Crystal record: ZrMn2P2 (I4/mmm)

The starting structure is a calculated one from the Alexandria database (agm002177842).

We optimised the atoms and lattice with plane-wave PBEsol in Quantum ESPRESSO, keeping the symmetry. For comparison we relaxed it with the machine-learned potential SevenNet-l3i5, r2SCAN (VASP) and optPBE-vdW (VASP).

Computing times, on virtual CPUs of a shared Intel Xeon server
Method | k-points | One run
PBEsol (Quantum ESPRESSO) | 10×10×10 | 75 s on 4 CPUs
optPBE-vdW (VASP) | 10×10×10 | not given
r2SCAN (VASP) | 10×10×10 | not given
RPA@r2SCAN (VASP) | n/a | not given
SevenNet-l3i5 | n/a | under 1 s on 1 CPU
PBEsol+DMFT (w2dynamics) | 14×14×14 | not given
One run is the wall time to compute the 5-atom cell from scratch, at fixed geometry with those k-points, plus any analysis of its bands, orbitals and charges, which differs between methods. The RPA's time for a cell covers about twenty starts of its program, on the primitive cell and several k-meshes, which count as one run. DMFT's k-points and times are for primitive cells, which can have fewer atoms, and one run covers its bands and all the iterations of its loop.

The properties listed below are for a state with no moment on Mn. The formation energy's elemental references include antiferromagnetic fcc Mn and orthorhombic P. optPBE-vdW is a nonlocal van der Waals functional whose exchange was fitted to molecular dimers. The density of states is a broadened average over interpolated bands, and can be 20% or more from the value at the Fermi level itself.

The crystal is tetragonal (I4/mmm). Its primitive cell in JSON:
{"lattice_angstrom": [[0.0, -3.789, 0.0], [-3.789, 0.0, 0.0], [1.8945, -1.8945, -4.4911]], "species": ["P", "P", "Mn", "Mn", "Zr"], "fractional": [[0.3707, 0.6293, 0.2586], [0.6293, 0.3707, 0.7414], [0.75, 0.75, 0.5], [0.25, 0.25, 0.5], [0.0, 0.0, 0.0]]}

Formation energy (eV/atom): PBEsol gives −0.975, SevenNet-l3i5 gives −0.874, r2SCAN gives −0.743, optPBE-vdW gives −0.814
Volume per atom (Å³): PBEsol gives 12.90, SevenNet-l3i5 gives 13.76, r2SCAN gives 13.08, optPBE-vdW gives 13.46
Bulk modulus (GPa): SevenNet-l3i5 gives 196
Density of states at E_F (states/eV per atom): PBEsol gives 0.81, r2SCAN gives 0.68, optPBE-vdW gives 0.79

It has no band gap in PBEsol, and the states at the Fermi level are mainly Mn d. The hybrid HSE06 in the program VASP has no result, as it failed a test of convergence. Dynamical mean-field theory (PBEsol+DMFT in w2dynamics; U = 6 eV and J = 0.76 eV on Mn d; a static U of 2 eV on P p) describes the paramagnet at 600 K. Such results depend on U and J, and some true Mott insulators stay metals. The paramagnet is a Fermi liquid. It has a mass enhancement of 1.4 and no large unscreened d moment.

At 0 K, SevenNet-l3i5 finds a vibration that is very soft or unstable. The RPA's numerical error is about 5 meV per atom in a crystal with a clear gap and 15 in one without, or at times three times that, so it doesn't resolve smaller differences. Its formation energies count from magnetic elements whose own energies can be 0.1 to 0.2 eV per atom off. In RPA@r2SCAN (VASP), at the PBEsol geometry and so with some strain energy, this crystal's formation energy from the elements is −0.814 eV/atom.